Trigonal Sn3Si3N8 from first principles

This crystal was built from Hf3Ge3N8 (R3; itself made from Ge3N4 by substitution) by replacing Ge by Si, then replacing Hf by Sn.

How was it computed?
We optimised the atoms and lattice with plane-wave r2SCAN in VASP, keeping the symmetry. We then ran the hybrid HSE06@PBE (GPAW) on the result. For comparison we relaxed it with PBEsol (Quantum ESPRESSO) and the machine-learned potential PET-OMAD-S.

Computing times, on virtual CPUs of a shared Intel Xeon server
Method | k-points | One run
r2SCAN (VASP) | 5×5×5 | not given
r2SCAN (GPAW) | 5×5×5 | 7.6 min on 8 CPUs
PBEsol (Quantum ESPRESSO) | 5×5×5 | not given
mBJ (VASP) | 5×5×5 | not given
HSE06@PBE (GPAW) | 3×3×3 | 2.6 min on 4 CPUs
PET-OMAD-S | n/a | under 1 s on 1 CPU
One run is the wall time to compute the 14-atom cell from scratch, at fixed geometry with those k-points, plus any analysis of its bands, orbitals and charges, which differs between methods.

What does the calculation predict?
Property | r2SCAN | HSE06@PBE | PBEsol | PET-OMAD-S
Band gap (eV) | 1.93 | 2.79 | 1.45 | n/a
Formation energy (eV/atom) | −0.375 | n/a | −0.347 | −0.353
Volume per atom (Å³) | 12.17 | n/a | 12.18 | 12.16
Bulk modulus (GPa) | n/a | n/a | n/a | 173
Harmonic-mean electron mass (m_e) | 0.247 | n/a | 0.229 | n/a

In r2SCAN the gap is indirect; the valence edge is mainly N p; the conduction edge is mainly N s and Sn s. In GPAW, r2SCAN gives a formation energy of −0.322 eV/atom.

What is known of its stability?
At 0 K, PET-OMAD-S finds no imaginary vibration at the zone centre.

Where are the atoms?
data_Sn3Si3N8
_symmetry_space_group_name_H-M 'R3'
_symmetry_Int_Tables_number 146
_cell_length_a 9.776
_cell_length_b 9.776
_cell_length_c 6.175
_cell_angle_alpha 90
_cell_angle_beta 90
_cell_angle_gamma 120
loop_
_atom_site_label
_atom_site_fract_x
_atom_site_fract_y
_atom_site_fract_z
N1 0.3119 0.1825 0.219
N2 0 0 0.947
N3 0.1257 0.3449 0.3226
N4 0 0 0.4395
Si1 0.209 0.0424 0.4097
Sn1 0.6028 0.1106 0.2532

Si has 4 N at 1.70 to 1.88 Å; Sn has 4 N at 1.95 to 2.05 Å.